Relaxed structures: TiO2

In TiO2 at 6 GPa, every Ti atom was replaced by Sn or Hf. Each began in the structure of TiO2, and the atoms and the lattice relaxed at 6 GPa within its symmetry.

TiO2 (Pbcn), at 6 GPa, relaxed in r2SCAN:
{"group": "Pbcn", "cell": {"a": 4.512, "b": 5.458, "c": 4.858}, "sites": [["O", "8d", 0.2299, 0.1159, 0.4198], ["Ti", "4c", 0, 0.1757, 0.75]]}

TiO2 (Pbcn), at 6 GPa, relaxed in PBE:
{"group": "Pbcn", "cell": {"a": 4.542, "b": 5.508, "c": 4.885}, "sites": [["O", "8d", 0.2298, 0.117, 0.4196], ["Ti", "4c", 0, 0.1768, 0.75]]}

SnO2 (Pbcn), at 6 GPa, relaxed in r2SCAN:
{"group": "Pbcn", "cell": {"a": 4.69, "b": 5.683, "c": 5.193}, "sites": [["O", "8d", 0.2318, 0.1052, 0.4222], ["Sn", "4c", 0, 0.1669, 0.75]]}

SnO2 (Pbcn), at 6 GPa, relaxed in PBE:
{"group": "Pbcn", "cell": {"a": 4.74, "b": 5.752, "c": 5.252}, "sites": [["O", "8d", 0.2324, 0.1042, 0.423], ["Sn", "4c", 0, 0.1673, 0.75]]}

HfO2 (Pbcn), at 6 GPa, relaxed in r2SCAN:
{"group": "Pbcn", "cell": {"a": 4.905, "b": 5.625, "c": 5.149}, "sites": [["Hf", "4c", 0, 0.1866, 0.75], ["O", "8d", 0.2284, 0.0988, 0.4282]]}

HfO2 (Pbcn), at 6 GPa, relaxed in PBE:
{"group": "Pbcn", "cell": {"a": 4.917, "b": 5.702, "c": 5.197}, "sites": [["Hf", "4c", 0, 0.1827, 0.75], ["O", "8d", 0.2275, 0.1024, 0.4254]]}
